Relaxed structures: Mg2YAg

Films of Mg2YAg with (110) faces were cut to different thicknesses. Each has the bulk's composition, and bare surfaces. The in-plane lattice was held at the bulk's, and all atoms relaxed.

The (110) surface of Mg2YAg (F-43m), 5.0 Å film, relaxed in r2SCAN:
8
Lattice="7.0861 0 0 0 5.0106 0 0 0 15.4811" pbc="T T F"
Mg 5.563 0 6.066
Y 3.424 2.505 6.522
Ag 1.575 0 6.648
Mg 0.067 2.505 6.849
Mg 3.61 0 8.632
Ag 5.118 2.505 8.833
Y 6.967 0 8.959
Mg 2.02 2.505 9.415

The (110) surface of Mg2YAg (F-43m), 5.0 Å film, relaxed in PBEsol:
8
Lattice="7.0175 0 0 0 4.9621 0 0 0 15.4811" pbc="T T F"
Mg 5.482 0 6.038
Ag 1.586 0 6.633
Y 3.386 2.481 6.583
Mg 0.071 2.481 6.819
Mg 3.58 0 8.662
Ag 5.095 2.481 8.848
Y 6.895 0 8.898
Mg 1.974 2.481 9.443

The (110) surface of Mg2YAg (F-43m), 7.4 Å film, relaxed in r2SCAN:
12
Lattice="7.0861 0 0 0 5.0106 0 0 0 17.9621" pbc="T T F"
Mg 5.596 0 5.953
Y 3.566 2.505 6.481
Mg 7.072 2.505 6.661
Ag 1.696 0 6.798
Mg 3.567 0 8.981
Y 6.83 0 8.981
Mg 1.795 2.505 8.981
Ag 5.095 2.505 8.981
Ag 1.696 0 11.164
Mg 7.072 2.505 11.301
Y 3.566 2.505 11.481
Mg 5.596 0 12.009

The (110) surface of Mg2YAg (F-43m), 7.4 Å film, relaxed in PBEsol:
12
Lattice="7.0175 0 0 0 4.9621 0 0 0 17.9621" pbc="T T F"
Mg 5.529 0 5.98
Y 3.524 2.481 6.509
Mg 7.012 2.481 6.672
Ag 1.688 0 6.819
Mg 3.541 0 8.981
Y 6.76 0 8.981
Mg 1.776 2.481 8.981
Ag 5.049 2.481 8.981
Ag 1.688 0 11.143
Mg 7.012 2.481 11.29
Y 3.524 2.481 11.453
Mg 5.529 0 11.982

The (110) surface of Mg2YAg (F-43m), 9.9 Å film, relaxed in r2SCAN:
16
Lattice="7.0861 0 0 0 5.0106 0 0 0 20.4432" pbc="T T F"
Mg 5.799 0 5.383
Mg 0.324 2.505 6.295
Ag 1.883 0 6.715
Y 3.939 2.505 6.753
Y 6.574 0 8.481
Mg 1.627 2.505 9.01
Mg 3.342 0 9.062
Ag 4.857 2.505 9.507
Ag 1.314 0 10.936
Mg 5.17 0 11.433
Mg 6.885 2.505 11.381
Y 3.031 2.505 11.962
Y 0.396 0 13.69
Ag 5.426 2.505 13.728
Mg 3.867 0 14.148
Mg 2.256 2.505 15.06

The (110) surface of Mg2YAg (F-43m), 9.9 Å film, relaxed in PBEsol:
16
Lattice="7.0175 0 0 0 4.9621 0 0 0 20.4432" pbc="T T F"
Mg 5.638 0 5.423
Mg 0.336 2.481 6.309
Ag 1.906 0 6.724
Y 3.89 2.481 6.808
Y 6.526 0 8.463
Mg 1.614 2.481 9.042
Mg 3.332 0 9.056
Ag 4.827 2.481 9.52
Ag 1.319 0 10.923
Mg 5.122 0 11.401
Mg 6.84 2.481 11.387
Y 3.018 2.481 11.98
Y 0.382 0 13.635
Ag 5.415 2.481 13.719
Mg 3.845 0 14.134
Mg 2.13 2.481 15.02

The (110) surface of Mg2YAg (F-43m), 12.4 Å film, relaxed in r2SCAN:
20
Lattice="7.0861 0 0 0 5.0106 0 0 0 22.9243" pbc="T T F"
Mg 5.713 0 5.419
Mg 0.22 2.505 6.276
Ag 1.923 0 6.722
Y 3.879 2.505 6.715
Y 6.706 0 8.527
Mg 1.564 2.505 8.888
Mg 3.36 0 9.134
Ag 5.248 2.505 9.26
Ag 1.425 0 11.462
Mg 5.381 0 11.462
Y 3.331 2.505 11.462
Mg 7.041 2.505 11.462
Ag 5.248 2.505 13.665
Mg 3.36 0 13.79
Mg 1.564 2.505 14.036
Y 6.706 0 14.397
Ag 1.923 0 16.202
Y 3.879 2.505 16.209
Mg 0.22 2.505 16.648
Mg 5.713 0 17.506

The (110) surface of Mg2YAg (F-43m), 12.4 Å film, relaxed in PBEsol:
20
Lattice="7.0175 0 0 0 4.9621 0 0 0 22.9243" pbc="T T F"
Mg 5.553 0 5.718
Mg 0.078 2.481 6.516
Y 3.67 2.481 6.642
Ag 1.84 0 6.75
Y 6.796 0 8.76
Mg 1.653 2.481 8.979
Mg 3.454 0 9.053
Ag 5.195 2.481 9.136
Ag 1.532 0 11.462
Mg 5.299 0 11.462
Y 3.407 2.481 11.462
Mg 6.968 2.481 11.462
Ag 5.195 2.481 13.788
Mg 3.454 0 13.871
Mg 1.653 2.481 13.945
Y 6.796 0 14.164
Ag 1.84 0 16.174
Y 3.67 2.481 16.283
Mg 0.078 2.481 16.409
Mg 5.553 0 17.207
